Computed properties of Nb2Ru2CN (Imma)

This crystal was derived from NbCrN (P4/nmm) by replacing Cr by Ru, then replacing 50% of the N by C in an ordered pattern.

Our DFT code relaxed the cell in r2SCAN, with our DFT code's soft PAW datasets, plane waves to 500 eV, Gaussian smearing of 0.1 eV. A copy was also relaxed with the hybrid HSE06 (our DFT code) and PBEsol (our DFT code).

Computing times, on virtual CPUs of a shared AMD EPYC server
Method | k-points | One run
r2SCAN (our DFT code) | 7×7×7 | 82 s on 1 CPU
PBEsol (our DFT code) | 7×7×7 | 49 s on 1 CPU
r2SCAN+SOC (our DFT code) | 7×7×7 | 2.8 min on 2 CPUs
HSE06 (our DFT code) | 7×7×7 | 61 s on 8 CPUs
One run is the wall time to compute the 12-atom cell from scratch, at fixed geometry with those k-points, plus any analysis of its bands, orbitals and charges, which differs between methods.

The formation energy's elemental references include diamond-cubic C. HSE06 tends to make a metal's bands too wide and its moments too large, so a GGA is often nearer to measurement. The density of states is a broadened average over interpolated bands, and can be 20% or more from the value at the Fermi level itself.

Property | r2SCAN | HSE06 | PBEsol
Formation energy (eV/atom) | −0.538 | −0.558 | −0.516
Volume per atom (Å³) | 12.11 | 11.89 | 11.90
Bulk modulus (GPa) | 296 | 313 | 304
Density of states within 0.4 eV of E_F (states/eV per atom) | 0.60 | 0.38 | 0.68
Shear modulus (GPa) | 169 | 191 | 171
Debye temperature from elasticity (K) | 609 | 645 | 610

It has no band gap in r2SCAN, and the states at the Fermi level are mainly Ru d and Nb d. It has none in HSE06 either. GAM in the program VASP disagrees on the formation energy, giving −0.092 eV/atom.

At 0 K, PBEsol finds no imaginary vibration at the zone centre, though the machine-learned potential PET-OMat-S finds a vibration that is very soft or unstable.

The crystal is orthorhombic (Imma). Its primitive cell in POSCAR format:
Nb2Ru2CN
1.0
-3.055 3.055 0
-3.0567 -3.0567 0
3.0558 0.0008 7.783
C N Ru Nb
2 2 4 4
Direct
0.9338 0.9338 0.3676
0.0662 0.5662 0.6324
0.4363 0.4363 0.3726
0.5637 0.0637 0.6274
0.8037 0.8037 0.1074
0.3047 0.3047 0.1093
0.6953 0.1953 0.8907
0.1963 0.6963 0.8926
0.076 0.076 0.6519
0.5817 0.5817 0.6633
0.4183 0.9183 0.3367
0.924 0.424 0.3481